Relaxed structures: MnTiO3

In MnTiO3, every Mn atom was replaced by Co, Ni, Cu or Cd. Each began in the structure of MnTiO3, and the atoms and the lattice relaxed within its symmetry.

MnTiO3 (Pnma), spin-polarized, not the ground state, relaxed in r2SCAN (VASP):
{"group": "Pnma", "cell": {"a": 5.338, "b": 7.49, "c": 5.148}, "sites": [["Mn", "4c", 0.0518, 0.25, 0.4878], ["O", "4c", 0.0469, 0.75, 0.116], ["O", "8d", 0.1925, 0.5609, 0.6879], ["Ti", "4a", 0, 0, 0]]}

MnTiO3 (Pnma), spin-polarized, not the ground state, relaxed in PBEsol (VASP):
{"group": "Pnma", "cell": {"a": 5.299, "b": 7.457, "c": 5.113}, "sites": [["Mn", "4c", 0.0508, 0.25, 0.4892], ["O", "4c", 0.0507, 0.75, 0.1191], ["O", "8d", 0.1888, 0.5626, 0.6838], ["Ti", "4a", 0, 0, 0]]}

CoTiO3 (Pnma), spin-polarized, unstable to distortion according to a learned potential, relaxed in PBEsol (VASP):
{"group": "Pnma", "cell": {"a": 5.125, "b": 7.375, "c": 5.119}, "sites": [["Co", "4c", 0.0357, 0.25, 0.5184], ["O", "4c", 0.0767, 0.75, 0.1125], ["O", "8d", 0.17, 0.5619, 0.666], ["Ti", "4a", 0, 0, 0]]}

NiTiO3 (Pnma), spin-polarized, unstable to distortion according to a learned potential, relaxed in PBEsol (VASP):
{"group": "Pnma", "cell": {"a": 5.194, "b": 7.373, "c": 5.002}, "sites": [["Ni", "4c", 0.0441, 0.25, 0.4961], ["O", "4c", 0.0705, 0.75, 0.1296], ["O", "8d", 0.1796, 0.5703, 0.6706], ["Ti", "4a", 0, 0, 0]]}

CuTiO3 (Pnma), spin-polarized, unstable to distortion according to a learned potential, relaxed in r2SCAN (VASP):
{"group": "Pnma", "cell": {"a": 5.256, "b": 7.282, "c": 5.207}, "sites": [["Cu", "4c", 0.0105, 0.25, 0.5009], ["O", "4c", 0.0547, 0.75, 0.1072], ["O", "8d", 0.1745, 0.5577, 0.6699], ["Ti", "4a", 0, 0, 0]]}

CuTiO3 (Pnma), spin-polarized, unstable to distortion according to a learned potential, relaxed in PBEsol (VASP):
{"group": "Pnma", "cell": {"a": 5.197, "b": 7.376, "c": 5.073}, "sites": [["Cu", "4c", 0.0392, 0.25, 0.4972], ["O", "4c", 0.065, 0.75, 0.1175], ["O", "8d", 0.1766, 0.564, 0.6706], ["Ti", "4a", 0, 0, 0]]}

CdTiO3 (Pnma), relaxed in r2SCAN (VASP):
{"group": "Pnma", "cell": {"a": 5.438, "b": 7.641, "c": 5.322}, "sites": [["Cd", "4c", 0.0402, 0.25, 0.4909], ["O", "4c", 0.0282, 0.75, 0.0901], ["O", "8d", 0.2039, 0.5472, 0.7013], ["Ti", "4a", 0, 0, 0]]}

CoTiO3 (Pnma), held on the lattice of MnTiO3, spin-polarized, relaxed in r2SCAN (VASP):
{"group": "Pnma", "cell": {"a": 5.338, "b": 7.49, "c": 5.148}, "sites": [["Co", "4c", 0.032, 0.25, 0.5139], ["O", "4c", 0.0685, 0.75, 0.1078], ["O", "8d", 0.1753, 0.5574, 0.6691], ["Ti", "4a", 0, 0, 0]]}

CoTiO3 (Pnma), held on the lattice of MnTiO3, spin-polarized, relaxed in PBEsol (VASP):
{"group": "Pnma", "cell": {"a": 5.299, "b": 7.457, "c": 5.112}, "sites": [["Co", "4c", 0.0349, 0.25, 0.5173], ["O", "4c", 0.0761, 0.75, 0.1109], ["O", "8d", 0.173, 0.5605, 0.6655], ["Ti", "4a", 0, 0, 0]]}
